Computed properties of NbRu2Ag (P4/mmm)

This crystal was derived from NbRu2Ir (P4/mmm; itself made from NbRu3 by substitution) by replacing Ir by Ag.

The geometry is from PBEsol (our DFT code, 420 eV cutoff) under symmetry constraints. Values from PBE (VASP) follow a separate relaxation.

Computing times, on virtual CPUs of a shared Intel Xeon (Granite Rapids) server
Method | k-points | One run
PBEsol (our DFT code) | 9×9×9 | 27 s on 1 CPU
PBE (VASP) | 9×9×9 | not given
r2SCAN (our DFT code) | 9×9×9 | 56 s on 1 CPU
One run is the wall time to compute the 4-atom cell from scratch, at fixed geometry with those k-points, plus any analysis of its bands, orbitals and charges, which differs between methods.

The plasma energy is the unscreened one, from the bands' slopes on the Fermi surface, which was sampled on a fine grid of its own, and not on the k-mesh. It is not the plasmon's energy, which is shifted by transitions between bands. Among metals that have been measured, Drude fits to optical data mostly come within 10% of such values for simple and noble metals. They are up to about 40% lower for transition metals and their compounds, and lower still for strongly correlated ones. The mean over directions is a root mean square. The resistivity is only the part that phonons cause in a perfect, ordered crystal, by the Boltzmann equation with harmonic phonons and no thermal expansion. In tests, half of 39 compounds measured 1.2 to 2 times PBEsol's, in part from their defects. A third measured more, carbides often several times as much, and a few somewhat less. The mean over directions is the inverse of the mean conductivity, and is near a polycrystal's value.

The crystal is tetragonal, P4/mmm (No. 123), with a = 4.006 Å, c = 3.700 Å. Its sites are Nb 1a (0, 0, 0); Ru 2e (0, 1/2, 1/2); Ag 1c (1/2, 1/2, 0).

Property | Method and value
Formation energy (eV/atom) | PBEsol gives 0.102, PBE gives 0.118
Volume per atom (Å³) | PBEsol gives 14.85, PBE gives 15.40
Resistivity from phonons at 300 K (mean over directions), in μΩ cm | PBEsol gives 17.6
Drude plasma energy (mean over directions), in eV | PBEsol gives 5.41

It has no band gap in PBEsol, and the states at the Fermi level are mainly Ru d. The machine-learned potential MACE-MPA-0 has no result, as it relaxes the crystal to another structure.

At 0 K, PBEsol finds no imaginary vibration in a supercell of 108 atoms. In PBEsol it is unstable against its elements.